Relaxed structures: CuMnSnSe4

One point defect at a time was put into CuMnSnSe4: Sn-on-Mn antisite; Cu vacancy. The perfect cell has 28 atoms. Its lattice was held, and the atoms relaxed.

CuMnSnSe4 (Imma), spin-polarized, relaxed in PBEsol:
{"group": "Imma", "cell": {"a": 7.447, "b": 7.562, "c": 10.616}, "sites": [["Cu", "4e", 0, 0.25, 0.6305], ["Mn", "4c", 0.25, 0.25, 0.25], ["Se", "8h", 0, 0.0218, 0.2541], ["Se", "8i", 0.2402, 0.25, 0.4806], ["Sn", "4a", 0, 0, 0]]}

A neutral Sn-on-Mn antisite in CuMnSnSe4 (Imma), 28-atom cell, spin-polarized, relaxed in PBEsol:
{"group": "P2/m", "cell": {"a": 7.447, "b": 7.562, "c": 10.616, "beta": 90.0}, "sites": [["Cu", "2m", 0.2271, 0, 0.6118], ["Cu", "2n", 0.2436, 0.5, 0.877], ["Mn", "1a", 0, 0, 0], ["Mn", "1f", 0, 0.5, 0.5], ["Mn", "1h", 0.5, 0.5, 0.5], ["Se", "2m", 0.0067, 0, 0.7727], ["Se", "2m", 0.4902, 0, 0.7404], ["Se", "2n", 0.0081, 0.5, 0.7269], ["Se", "2n", 0.4917, 0.5, 0.7364], ["Se", "4o", 0.2248, 0.235, 0.9985], ["Se", "4o", 0.2395, 0.2745, 0.5047], ["Sn", "1d", 0.5, 0, 0], ["Sn", "4o", 0.2499, 0.2495, 0.254]]}

A neutral Cu vacancy in CuMnSnSe4 (Imma), 28-atom cell, spin-polarized, relaxed in PBEsol:
27
Lattice="-7.4473 0 0 0 -7.5625 0 0 0 10.6161" pbc="T T T"
Se -5.539 -1.891 0.22
Se -1.909 -1.891 0.22
Se -3.724 -3.559 2.607
Se -3.724 -0.222 2.607
Se 0 -3.596 2.692
Mn -5.539 -1.891 2.665
Mn -1.908 -1.891 2.665
Se 0 -0.185 2.692
Cu 0 -5.672 3.917
Se -5.659 -1.891 5.109
Se -1.789 -1.891 5.109
Sn -3.724 -3.777 5.293
Sn -3.724 -0.004 5.293
Se -5.654 -5.672 5.51
Se -1.793 -5.672 5.51
Cu 0 -1.891 6.684
Se 0 -7.407 7.911
Se 0 -3.937 7.911
Se -3.724 -7.401 8.008
Mn -5.596 -5.672 7.969
Mn -1.851 -5.672 7.969
Se -3.724 -3.943 8.008
Cu -3.724 -1.891 9.275
Se -5.475 -5.672 10.397
Se -1.972 -5.672 10.397
Sn 0 -7.503 10.609
Sn 0 -3.841 10.609
